Relaxed structures: Li2TaNbO6

In Li2TaNbO6, every Ta atom was replaced by V, Sb or Bi. Each began in the structure of Li2TaNbO6, and the atoms and the lattice relaxed within its symmetry.

Li2VNbO6 (Amm2), held on the lattice of Li2TaNbO6, relaxed in PBEsol (VASP):
{"group": "Amm2", "cell": {"a": 5.628, "b": 6.562, "c": 7.539}, "sites": [["Li", "4c", 0.2524, 0, 0.5062], ["Nb", "2a", 0, 0, 0.9287], ["O", "2a", 0, 0, 0.6921], ["O", "2b", 0.5, 0, 0.2871], ["O", "8f", 0.2607, 0.1861, 0.0025], ["V", "2b", 0.5, 0, 0.0699]]}
